Computed properties of LaEu2Al6Ge6 (P-31m)

LaEu2Al6Ge6 was derived from EuAl2Ge2 (P-3m1) by replacing 33.3% of the Eu by La in an ordered pattern.

How was it computed?
VASP relaxed the cell in PBEsol, with PBE PAW potentials (Al, Ge_d, La, Eu), a 500 eV cutoff, Gaussian smearing of 0.1 eV. A copy was also relaxed with the machine-learned potential PET-OMat-S.

Computing times, on virtual CPUs of a shared Intel Xeon server
Method | k-points | One run
PBEsol (VASP) | 5×5×5 | 18 min on 16 CPUs
PET-OMat-S | n/a | under 1 s on 1 CPU
One run is the wall time to compute the 15-atom cell from scratch, at fixed geometry with those k-points, plus any analysis of its bands, orbitals and charges, which differs between methods.

PBEsol: Without U the 4f levels lie too near the Fermi level. The density of states is a broadened average over interpolated bands, and can be 20% or more from the value at the Fermi level itself. The spins were started parallel, and another order may lie lower.

What does the calculation predict?
Property | PBEsol | PET-OMat-S
Formation energy (eV/atom) | −0.485 | −0.457
Spin moment per atom (μB) | 0.93 | n/a
Volume per atom (Å³) | 21.57 | 22.53
Bulk modulus (GPa) | n/a | 60
Density of states within 0.4 eV of E_F (states/eV per atom) | 0.98 | n/a

It has no band gap in PBEsol, and the states at the Fermi level are mainly Eu f.

What is known of its stability?
At 0 K, PET-OMat-S finds no imaginary vibration at the zone centre. Its PBEsol energy of mixing from EuAl2Ge2 and LaAl2Ge2 in the P-3m1 structure is −3 meV/atom.

Where are the atoms?
The crystal is trigonal (P-31m). Its primitive cell in extended XYZ format, in Å:
15
Lattice="0 0 6.9558 0 7.3286 0 -6.3468 3.6643 0" pbc="T T T"
Al 0 2.44 2.536
Al -2.113 6.109 2.536
Al -4.234 2.445 2.536
Al -4.234 4.884 4.42
Al 0 4.889 4.42
Al -2.113 1.22 4.42
Ge 0 2.453 5.13
Ge -2.125 6.102 5.13
Ge -4.222 2.438 5.13
Ge -4.222 4.891 1.825
Ge 0 4.875 1.825
Ge -2.125 1.227 1.825
La 0 0 0
Eu -2.116 3.664 0
Eu -4.231 7.329 0